Relaxed structures: IrCoSi2

Biaxial strain was applied to IrCoSi2 in the (001) plane. Positive strain is tensile. The atoms and the rest of the lattice relaxed, so that the only stress is the imposed one.

IrCoSi2 (P21), -0.5% biaxial strain in the (001) plane, relaxed in PBEsol (VASP):
{"group": "P2_1", "cell": {"a": 4.539, "b": 4.571, "c": 4.608, "beta": 90.03}, "sites": [["Co", "2a", 0.4054, 0.156, 0.3497], ["Ir", "2a", 0.1059, 0.3515, 0.8449], ["Si", "2a", 0.1067, 0.8425, 0.6483], ["Si", "2a", 0.41, 0.6499, 0.1781]]}

IrCoSi2 (P21), +0.5% biaxial strain in the (001) plane, relaxed in PBEsol (VASP):
{"group": "P2_1", "cell": {"a": 4.551, "b": 4.617, "c": 4.585, "beta": 90.13}, "sites": [["Co", "2a", 0.3483, 0.6554, 0.5919], ["Ir", "2a", 0.1545, 0.3515, 0.1057], ["Si", "2a", 0.1753, 0.1512, 0.5885], ["Si", "2a", 0.3516, 0.842, 0.1083]]}

IrCoSi2 (P21), +1% biaxial strain in the (001) plane, relaxed in PBEsol (VASP):
{"group": "P2_1", "cell": {"a": 4.525, "b": 4.64, "c": 4.607, "beta": 90.18}, "sites": [["Co", "2a", 0.348, 0.6548, 0.5908], ["Ir", "2a", 0.154, 0.3516, 0.1059], ["Si", "2a", 0.1742, 0.1519, 0.588], ["Si", "2a", 0.3516, 0.8417, 0.1091]]}

IrCoSi2 (P21), +1% biaxial strain in the (001) plane, other dimensions held, relaxed in PBEsol (VASP):
{"group": "P2_1", "cell": {"a": 4.579, "b": 4.64, "c": 4.607, "beta": 90.06}, "sites": [["Co", "2a", 0.349, 0.6553, 0.5918], ["Ir", "2a", 0.1543, 0.3516, 0.106], ["Si", "2a", 0.1757, 0.1515, 0.5885], ["Si", "2a", 0.3514, 0.8416, 0.1076]]}
